Relaxed structures: Ta4Co3

In Ta4Co3, every Co atom was replaced by Ru, Rh or Pt. Each began in the structure of Ta4Co3, and the atoms and the lattice relaxed within its symmetry.

Ta4Co3 (P6/mmm), relaxed in optB86b-vdW (VASP):
{"group": "P6/mmm", "cell": {"a": 4.86, "c": 4.925}, "sites": [["Co", "3g", 0, 0.5, 0.5], ["Ta", "2c", "1/3", "2/3", 0], ["Ta", "2e", 0, 0, 0.2516]]}

Ta4Co3 (P6/mmm), relaxed in TPSS (VASP):
{"group": "P6/mmm", "cell": {"a": 4.859, "c": 4.926}, "sites": [["Co", "3g", 0, 0.5, 0.5], ["Ta", "2c", "1/3", "2/3", 0], ["Ta", "2e", 0, 0, 0.2517]]}

Ta4Co3 (P6/mmm), relaxed in MS-PBEl (VASP):
{"group": "P6/mmm", "cell": {"a": 4.848, "c": 4.897}, "sites": [["Co", "3g", 0, 0.5, 0.5], ["Ta", "2c", "1/3", "2/3", 0], ["Ta", "2e", 0, 0, 0.2524]]}

Ta4Co3 (P6/mmm), relaxed in vdW-DF-C09 (SIESTA):
{"group": "P6/mmm", "cell": {"a": 4.842, "c": 4.901}, "sites": [["Co", "3g", 0, 0.5, 0.5], ["Ta", "2c", "1/3", "2/3", 0], ["Ta", "2e", 0, 0, 0.2515]]}

Ta4Ru3 (P6/mmm), relaxed in optB86b-vdW (VASP):
{"group": "P6/mmm", "cell": {"a": 5.143, "c": 4.976}, "sites": [["Ru", "3g", 0, 0.5, 0.5], ["Ta", "2c", "1/3", "2/3", 0], ["Ta", "2e", 0, 0, 0.2503]]}

Ta4Ru3 (P6/mmm), relaxed in TPSS (VASP):
{"group": "P6/mmm", "cell": {"a": 5.136, "c": 4.989}, "sites": [["Ru", "3g", 0, 0.5, 0.5], ["Ta", "2c", "1/3", "2/3", 0], ["Ta", "2e", 0, 0, 0.2502]]}

Ta4Ru3 (P6/mmm), relaxed in MS-PBEl (VASP):
{"group": "P6/mmm", "cell": {"a": 5.134, "c": 4.955}, "sites": [["Ru", "3g", 0, 0.5, 0.5], ["Ta", "2c", "1/3", "2/3", 0], ["Ta", "2e", 0, 0, 0.2509]]}

Ta4Rh3 (P6/mmm), relaxed in optB86b-vdW (VASP):
{"group": "P6/mmm", "cell": {"a": 5.137, "c": 4.954}, "sites": [["Rh", "3g", 0, 0.5, 0.5], ["Ta", "2c", "1/3", "2/3", 0], ["Ta", "2e", 0, 0, 0.2478]]}

Ta4Rh3 (P6/mmm), relaxed in TPSS (VASP):
{"group": "P6/mmm", "cell": {"a": 5.133, "c": 4.964}, "sites": [["Rh", "3g", 0, 0.5, 0.5], ["Ta", "2c", "1/3", "2/3", 0], ["Ta", "2e", 0, 0, 0.2478]]}

Ta4Rh3 (P6/mmm), relaxed in MS-PBEl (VASP):
{"group": "P6/mmm", "cell": {"a": 5.129, "c": 4.931}, "sites": [["Rh", "3g", 0, 0.5, 0.5], ["Ta", "2c", "1/3", "2/3", 0], ["Ta", "2e", 0, 0, 0.2483]]}

Ta4Pt3 (P6/mmm), relaxed in optB86b-vdW (VASP):
{"group": "P6/mmm", "cell": {"a": 5.181, "c": 5.057}, "sites": [["Pt", "3g", 0, 0.5, 0.5], ["Ta", "2c", "1/3", "2/3", 0], ["Ta", "2e", 0, 0, 0.2413]]}

Ta4Pt3 (P6/mmm), relaxed in TPSS (VASP):
{"group": "P6/mmm", "cell": {"a": 5.176, "c": 5.065}, "sites": [["Pt", "3g", 0, 0.5, 0.5], ["Ta", "2c", "1/3", "2/3", 0], ["Ta", "2e", 0, 0, 0.2414]]}

Ta4Pt3 (P6/mmm), relaxed in MS-PBEl (VASP):
{"group": "P6/mmm", "cell": {"a": 5.147, "c": 5.033}, "sites": [["Pt", "3g", 0, 0.5, 0.5], ["Ta", "2c", "1/3", "2/3", 0], ["Ta", "2e", 0, 0, 0.2418]]}

Ta4Pt3 (P6/mmm), relaxed in vdW-DF-C09 (SIESTA):
{"group": "P6/mmm", "cell": {"a": 5.158, "c": 5.037}, "sites": [["Pt", "3g", 0, 0.5, 0.5], ["Ta", "2c", "1/3", "2/3", 0], ["Ta", "2e", 0, 0, 0.2412]]}

Ta4Pt3 (P6/mmm), held on the lattice of Ta4Co3, relaxed in r2SCAN (our DFT code):
{"group": "P6/mmm", "cell": {"a": 4.865, "c": 4.906}, "sites": [["Pt", "3g", 0, 0.5, 0.5], ["Ta", "2c", "1/3", "2/3", 0], ["Ta", "2e", 0, 0, 0.2397]]}

Ta4Pt3 (P6/mmm), held on the lattice of Ta4Co3, relaxed in PBEsol (our DFT code):
{"group": "P6/mmm", "cell": {"a": 4.837, "c": 4.891}, "sites": [["Pt", "3g", 0, 0.5, 0.5], ["Ta", "2c", "1/3", "2/3", 0], ["Ta", "2e", 0, 0, 0.2398]]}

Ta4Pt3 (P6/mmm), held on the lattice of Ta4Co3, relaxed in optB86b-vdW (VASP):
{"group": "P6/mmm", "cell": {"a": 4.86, "c": 4.925}, "sites": [["Pt", "3g", 0, 0.5, 0.5], ["Ta", "2c", "1/3", "2/3", 0], ["Ta", "2e", 0, 0, 0.2396]]}

Ta4Pt3 (P6/mmm), held on the lattice of Ta4Co3, relaxed in TPSS (VASP):
{"group": "P6/mmm", "cell": {"a": 4.859, "c": 4.926}, "sites": [["Pt", "3g", 0, 0.5, 0.5], ["Ta", "2c", "1/3", "2/3", 0], ["Ta", "2e", 0, 0, 0.2397]]}

Ta4Pt3 (P6/mmm), held on the lattice of Ta4Co3, relaxed in MS-PBEl (VASP):
{"group": "P6/mmm", "cell": {"a": 4.848, "c": 4.897}, "sites": [["Pt", "3g", 0, 0.5, 0.5], ["Ta", "2c", "1/3", "2/3", 0], ["Ta", "2e", 0, 0, 0.2403]]}
